Relaxed structures: CdGa2Se4

One point defect at a time was put into strained CdGa2Se4: Se vacancy; Cd vacancy; Ga-on-Cd antisite. The perfect cell has 35 atoms. Its lattice was held, and the atoms relaxed.

CdGa2Se4 (I-4), under +3% of biaxial strain in the (001) plane, relaxed in PBEsol:
{"group": "I-4", "cell": {"a": 5.897, "c": 10.399}, "sites": [["Cd", "2a", 0, 0, 0], ["Ga", "2b", 0, 0, 0.5], ["Ga", "2c", 0, 0.5, 0.25], ["Se", "8g", 0.2277, 0.2389, 0.6399]]}

A neutral Se vacancy in CdGa2Se4 (I-4), under +3% of biaxial strain in the (001) plane, 35-atom cell, relaxed in PBEsol:
34
Lattice="0 0 -10.3986 2.9486 8.8459 5.1993 8.8459 -2.9486 5.1993" pbc="T T T"
Ga 2.897 0.033 -7.828
Se 4.551 -1.357 -6.708
Se 1.311 1.409 -6.62
Ga 5.861 0.005 -5.179
Cd 2.975 2.926 -5.19
Se 7.329 -1.436 -3.886
Se 4.414 7.298 -3.811
Se 4.445 1.3 -3.688
Se 7.187 4.614 -3.635
Ga 5.826 2.911 -2.511
Se 7.474 1.474 -1.464
Se 4.302 4.398 -1.371
Se 1.648 1.868 -1.092
Ga 8.911 2.888 -0.101
Cd 5.971 5.942 -0.036
Cd 5.897 -0.019 0.084
Ga 2.988 8.827 0.093
Ga 2.961 3.4 0.459
Se 10.307 1.631 1.437
Se 7.528 4.279 1.364
Se 4.348 1.63 1.516
Se 4.353 7.389 1.496
Se 7.529 -1.576 1.561
Ga 3.003 5.42 2.219
Ga 8.89 5.888 2.562
Ga 8.944 0.066 2.684
Se 7.199 1.411 3.732
Se 4.657 4.358 3.739
Se 10.471 4.474 3.804
Se 7.291 7.259 3.784
Cd 8.446 3.306 4.949
Cd 2.924 8.757 4.909
Ga 5.813 5.91 5.193
Se 10.311 4.025 8.681

A neutral Cd vacancy in CdGa2Se4 (I-4), under +3% of biaxial strain in the (001) plane, 35-atom cell, spin-polarized, relaxed in PBEsol:
{"group": "I-4", "cell": {"a": 13.187, "c": 10.399}, "sites": [["Cd", "8g", 0.1004, 0.2991, 0.5019], ["Ga", "2b", 0, 0, 0.5], ["Ga", "2c", 0, 0.5, 0.25], ["Ga", "8g", 0.0968, 0.8037, 0.7577], ["Ga", "8g", 0.1022, 0.3005, 0.0018], ["Se", "8g", 0.0374, 0.6487, 0.8612], ["Se", "8g", 0.0525, 0.137, 0.6423], ["Se", "8g", 0.053, 0.1496, 0.1146], ["Se", "8g", 0.0594, 0.6523, 0.3577], ["Se", "8g", 0.2421, 0.2547, 0.8581]]}

A neutral Ga-on-Cd antisite in CdGa2Se4 (I-4), under +3% of biaxial strain in the (001) plane, 35-atom cell, relaxed in PBEsol:
{"group": "I-4", "cell": {"a": 13.187, "c": 10.399}, "sites": [["Cd", "8g", 0.1, 0.2996, 0.4985], ["Ga", "2a", 0, 0, 0], ["Ga", "2b", 0, 0, 0.5], ["Ga", "2c", 0, 0.5, 0.25], ["Ga", "8g", 0.0971, 0.7996, 0.7505], ["Ga", "8g", 0.1011, 0.3013, 0.9989], ["Se", "8g", 0.0389, 0.6489, 0.8608], ["Se", "8g", 0.051, 0.1558, 0.1328], ["Se", "8g", 0.0519, 0.1384, 0.6399], ["Se", "8g", 0.061, 0.651, 0.3582], ["Se", "8g", 0.2399, 0.2518, 0.8579]]}
